Crystal record: Y4BiS3 (I4/mmm)

Y4BiS3 was derived from Y4InSe3 (I4/mmm) by replacing Se by S, then replacing In by Bi.

The DFT code relaxed the cell in r2SCAN, with the DFT code's soft PAW datasets, plane waves to 500 eV, Gaussian smearing of 0.1 eV. A copy was also relaxed with the hybrid HSE06, PBEsol and the machine-learned potential PET-OMat-S.

Computing times, on virtual CPUs of a shared AMD EPYC server
Method | k-points | One run
r2SCAN | 9×9×9 | 61 s on 1 CPU
PBEsol | 9×9×9 | 48 s on 1 CPU
r2SCAN+SOC | 9×9×9 | 84 s on 2 CPUs
HSE06 | 7×7×7 | 37 s on 8 CPUs
HSEsol | 7×7×7 | 34 s on 8 CPUs
PET-OMat-S | n/a | under 1 s on 1 CPU
One run is the wall time to compute the 8-atom cell from scratch, at fixed geometry with those k-points, plus any analysis of its bands, orbitals and charges, which differs between methods.

The formation energy's elemental references include the S8 molecule. HSE06 tends to make a metal's bands too wide and its moments too large, so a GGA is often nearer to measurement. The density of states is a broadened average over interpolated bands, and can be 20% or more from the value at the Fermi level itself.

The crystal is tetragonal (I4/mmm). Its primitive cell in POSCAR format:
Y4BiS3
1.0
-2.8932 2.8932 5.726
2.8932 -2.8932 5.726
2.8932 2.8932 -5.726
S Y Bi
3 4 1
Direct
0.5 0.5 0
0.75 0.25 0.5
0.25 0.75 0.5
0.5 0 0.5
0 0.5 0.5
0.2656 0.2656 0
0.7344 0.7344 0
0 0 0

Property | r2SCAN | HSE06 | PBEsol | PET-OMat-S
Formation energy (eV/atom) | −1.881 | −1.814 | −1.721 | −1.602
Volume per atom (Å³) | 23.97 | 23.70 | 23.08 | 24.02
Bulk modulus (GPa) | 82 | 83 | 85 | 77
Density of states at E_F (states/eV per atom) | 0.42 | 0.36 | 0.43 | n/a
Shear modulus (GPa) | 43 | 43 | 42 | 36
Debye temperature from elasticity (K) | 315 | 314 | 309 | 287
Highest phonon at Γ (cm⁻¹) | n/a | 329 | 339 | 318

It has no band gap in r2SCAN, and the states at the Fermi level are mainly Y d. It has none in HSE06 or HSEsol either.

At 0 K, PBEsol finds no imaginary vibration at the zone centre, though PET-OMat-S finds a vibration that is very soft or unstable.